Computed properties of Hf3ZrSe12 (Cm)

This crystal was modelled from HfSe3 (P21/m) by replacing 25% of the Hf by Zr in an ordered pattern.

Method
HSE06+D3: hybrid DFT (VASP), gave the structure
r2SCAN+D3(BJ): meta-GGA DFT (our DFT code), relaxed for itself
r2SCAN+rVV10: meta-GGA DFT (our DFT code), relaxed for itself
MS1: meta-GGA DFT (VASP), at the HSE06+D3 geometry

Computing times, on virtual CPUs of a shared AMD EPYC server
Method | k-points | One run
HSE06+D3 (VASP) | 2×2×2 | not given
r2SCAN+D3(BJ) (our DFT code) | 5×5×5 | 4.2 min on 2 CPUs
r2SCAN+rVV10 (our DFT code) | 5×5×5 | 2.5 min on 2 CPUs
MS1 (VASP) | 5×5×5 | not given
One run is the wall time to compute the 16-atom cell from scratch, at fixed geometry with those k-points, plus any analysis of its bands, orbitals and charges, which differs between methods. Semilocal runs correct the energies, forces and stresses of HSE06+D3 (VASP) for a coarse k-mesh, and a single run's time leaves them out.

HSE06+D3 (VASP): In tests on layered crystals, this functional mostly had a layer's own lattice within 1%, but put the layers 2 to 3% too far apart. MS1 is a meta-GGA “made simple”, with one fitted parameter. MS1 typically makes a semiconductor's gap 0.6 eV too narrow. The HSE06+D3 k-mesh is coarse, which can put its gap about 0.1 eV off.

Properties
Method | Band gap (eV) | Formation energy (eV/atom) | Volume per atom (Å³)
HSE06+D3 | 1.12 | n/a | 23.85
r2SCAN+D3(BJ) | 0.56 | −1.196 | 23.67
r2SCAN+rVV10 | 0.55 | −1.191 | 23.72
MS1 | 0.67 | n/a | n/a

In HSE06+D3 the gap is indirect; the conduction edge is mainly Se p. rVV10 in our DFT code disagrees on the band gap, giving 0.11 eV.

Structure
The crystal is monoclinic (Cm). Its primitive cell in POSCAR format:
Hf3ZrSe12
1.0
-5.3766 3.7186 -0.0054
5.3766 3.7186 0.0054
1.2237 -3.7186 -9.5439
Se Zr Hf
12 1 3
Direct
0.9442 0.9864 0.1806
0.444 0.4856 0.1797
0.5587 0.5169 0.8207
0.0538 0.012 0.8207
0.66 0.2672 0.1771
0.1591 0.7673 0.1764
0.8389 0.2304 0.8243
0.3438 0.7354 0.8243
0.7806 0.5206 0.5511
0.2823 0.0189 0.5512
0.7162 0.9784 0.4472
0.2188 0.4811 0.4472
0.0944 0.3098 0.6542
0.5934 0.8092 0.6526
0.4059 0.1904 0.3464
0.9059 0.6904 0.3464